Crystal record: Nb6Cr4Fe7C5 (C2/m)

The starting structure is that of Mo6Fe11C5 (C2/m), with the Fe on one of its sites replaced by Cr, and Mo replaced by Nb.

VASP relaxed the atoms and the lattice in PBE, with PBE PAW potentials (C, Cr_pv, Fe_pv, Nb_pv), a 520 eV cutoff, Gaussian smearing of 0.1 eV and 4×4×5 k-points along the computed cell's own vectors. The spins are collinear and spin–orbit coupling is left out, so no moment has an orbital part. An atom's moment is the part within a sphere round it, so the atoms' moments needn't add up to the cell's. In a test, such moments on V to Ni lay typically 0.2 to 0.4 μB from measured ordered moments. In a test, a search of spin orders like the one below ended with antiparallel spins for three in four known antiferromagnets, and with parallel ones for seven in eight ferromagnets.

Computing times, on virtual CPUs of a shared Intel Xeon server
Method | k-points | Work | Runs | Total CPU time
PBE (VASP) | 4×4×5 | 1 cell of 22 atoms, relaxed | 4 | 21 h
A total includes any relaxation, mostly from another method's geometry, and further runs for band edges, spin states, other properties or references, whose cells and meshes can differ.

The PBE formation energy is against the pure elements, each relaxed by the same method, and has no fitted corrections. In a test on known compounds, such values lay typically 0.05 eV per atom from measured enthalpies, and over 0.18 in one case of ten. It doesn't show whether the crystal is stable against other compounds.

The crystal is monoclinic (C2/m). Its 22-atom cell in JSON:
{"lattice_angstrom": [[5.6332, -3.9436, -0.0128], [5.6332, 3.9436, -0.0128], [-3.4497, 0.0, 5.7188]], "species": ["C", "C", "C", "C", "C", "Cr", "Cr", "Cr", "Cr", "Fe", "Fe", "Fe", "Fe", "Fe", "Fe", "Fe", "Nb", "Nb", "Nb", "Nb", "Nb", "Nb"], "fractional": [[0.0424, 0.5702, 0.309], [0.4298, 0.9576, 0.691], [0.0, 0.0, 0.0], [0.9576, 0.4298, 0.691], [0.5702, 0.0424, 0.309], [0.4855, 0.8114, 0.3759], [0.5145, 0.1886, 0.6241], [0.8114, 0.4855, 0.3759], [0.1886, 0.5145, 0.6241], [0.2337, 0.2337, 0.7773], [0.8754, 0.8754, 0.664], [0.1246, 0.1246, 0.336], [0.8379, 0.1621, 0.5], [0.7663, 0.7663, 0.2227], [0.5, 0.5, 0.0], [0.1621, 0.8379, 0.5], [0.0829, 0.6859, 0.0422], [0.3141, 0.9171, 0.9578], [0.6859, 0.0829, 0.0422], [0.376, 0.376, 0.2871], [0.9171, 0.3141, 0.9578], [0.624, 0.624, 0.7129]]}

Spin moments in μB, in the same order of atoms:
PBE: 0.01 0.01 0.00 0.01 0.01 −0.05 −0.05 −0.05 −0.05 0.02 1.55 1.55 −0.71 0.02 1.64 −0.71 0.00 0.00 0.00 −0.07 0.00 −0.07

Net spin moment of the 22-atom cell: PBE gives 3.02 μB
Formation energy: PBE gives −0.138 eV/atom
Volume: PBE gives 11.53 Å³ per atom

In PBE the state given has antiparallel spins that don't cancel, and no gap or one of under 0.1 eV. Its spins started with sizes of 3 μB on Cr and 3 μB on Fe. The crystal was first relaxed from a start with parallel spins, and two other patterns of signs were then tried at that geometry. The first state is the one given. The nearest other had antiparallel spins that don't cancel, with a net moment of 1.08 μB for this cell, and lay within 1 meV per atom of Fe of it, above or below. So small a difference leaves the true order open. The relaxation kept the symmetry of the atoms and their starting spins. Any distortions of under 0.02 Å were then averaged out.